Mn3CoNi2 (Pmmm)

Mn3CoNi2 was built from Fe3CoNi2 (Pmmm; itself made from NiFe by substitution) by replacing Fe by Mn.

Our DFT code relaxed the cell in PBEsol, with our DFT code's soft PAW datasets, plane waves to 420 eV, Gaussian smearing of 0.1 eV. That geometry also served for r2SCAN (Quantum ESPRESSO). A copy was also relaxed with the machine-learned potential PET-OMat-S.

Computing times, on virtual CPUs of a shared Intel Xeon server
Method | k-points | One run
PBEsol (our DFT code) | 16×11×5 | 2.1 min on 2 CPUs
r2SCAN (Quantum ESPRESSO) | 16×11×5 | not given
PET-OMat-S | n/a | under 1 s on 1 CPU
PBEsol+DMFT (w2dynamics) | 16×12×6 | not given
One run is the wall time to compute the 6-atom cell from scratch, at fixed geometry with those k-points, plus any analysis of its bands, orbitals and charges, which differs between methods. DMFT's k-points and times are for primitive cells, which can have fewer atoms, and one run covers its bands and all the iterations of its loop.

The formation energy's elemental references include antiferromagnetic fcc Mn. The density of states is a broadened average over interpolated bands, and can be 20% or more from the value at the Fermi level itself. Bulk Mn3CoNi2 was computed with parallel spins. At its relaxed geometry under PBEsol, the lower of two antiparallel starts ends about 120 meV per magnetic atom lower, so the moment, gap and stability given are not the ground state's.

Property | PBEsol | PET-OMat-S | r2SCAN
Formation energy (eV/atom) | 0.019 | 0.007 | n/a
Spin moment per atom (μB) | 0.73 | n/a | 2.24
Volume per atom (Å³) | 10.38 | 10.81 | n/a
Bulk modulus (GPa) | 234 | 51 | n/a
Density of states at E_F (states/eV per atom) | 1.33 | n/a | 0.54
Shear modulus (GPa) | 141 | 76 | n/a

It has no band gap in PBEsol, and the states at the Fermi level are mainly Mn d and Ni d. The force field MEAM disagrees on the volume per atom, giving 11.60 Å³. r2SCAN in our DFT code has no result, as it relaxes the parent to another structure. The hybrid HSE06 in our DFT code has no result, as it relaxes the parent to another structure. Dynamical mean-field theory (PBEsol+DMFT in w2dynamics; U = 7.3 eV and J = 0.88 eV on Co d; U = 6 eV and J = 0.76 eV on Mn d; U = 8.5 eV and J = 0.93 eV on Ni d) describes the paramagnet at 600 K. Such results depend on U and J. The paramagnet is a bad metal, in which d electrons of Mn scatter too strongly to form quasiparticles, so it has no mass enhancement. It has unscreened d moments of up to 2.3 μB.

At 0 K, PBEsol finds no imaginary vibration at the zone centre.

The crystal is orthorhombic (Pmmm). Its primitive cell in extended XYZ format, in Å:
6
Lattice="2.4292 0 0 0 3.5145 0 0 0 7.2938" pbc="T T T"
Mn 0 0 4.827
Mn 0 0 2.466
Mn 0 0 0
Co 1.215 1.757 3.647
Ni 1.215 1.757 1.224
Ni 1.215 1.757 6.07